Relaxed structures: RhB

In RhB, every Rh atom was replaced by Li or Co. Each began in the structure of RhB, and the atoms and the lattice relaxed within its symmetry.

RhB (P63/mmc), relaxed in PBEsol (VASP):
{"group": "P6_3/mmc", "cell": {"a": 3.356, "c": 4.087}, "sites": [["B", "2a", 0, 0, 0], ["Rh", "2c", "1/3", "2/3", 0.25]]}

LiB (P63/mmc), relaxed in PBEsol (VASP):
{"group": "P6_3/mmc", "cell": {"a": 3.972, "c": 3.113}, "sites": [["B", "2a", 0, 0, 0], ["Li", "2c", "1/3", "2/3", 0.25]]}

LiB (P63/mmc), relaxed in LDA (GPAW):
{"group": "P6_3/mmc", "cell": {"a": 3.924, "c": 3.088}, "sites": [["B", "2a", 0, 0, 0], ["Li", "2c", "1/3", "2/3", 0.25]]}

CoB (P63/mmc), relaxed in PBEsol (VASP):
{"group": "P6_3/mmc", "cell": {"a": 3.125, "c": 3.76}, "sites": [["B", "2a", 0, 0, 0], ["Co", "2c", "1/3", "2/3", 0.25]]}

LiB (P63/mmc), held on the lattice of RhB, relaxed in PBEsol (VASP):
{"group": "P6_3/mmc", "cell": {"a": 3.356, "c": 4.087}, "sites": [["B", "2a", 0, 0, 0], ["Li", "2c", "1/3", "2/3", 0.25]]}

LiB (P63/mmc), held on the lattice of RhB, relaxed in LDA (GPAW):
{"group": "P6_3/mmc", "cell": {"a": 3.342, "c": 4.06}, "sites": [["B", "2a", 0, 0, 0], ["Li", "2c", "1/3", "2/3", 0.25]]}

LiB (P63/mmc), held on the lattice of RhB, relaxed in r2SCAN (VASP):
{"group": "P6_3/mmc", "cell": {"a": 3.364, "c": 4.13}, "sites": [["B", "2a", 0, 0, 0], ["Li", "2c", "1/3", "2/3", 0.25]]}
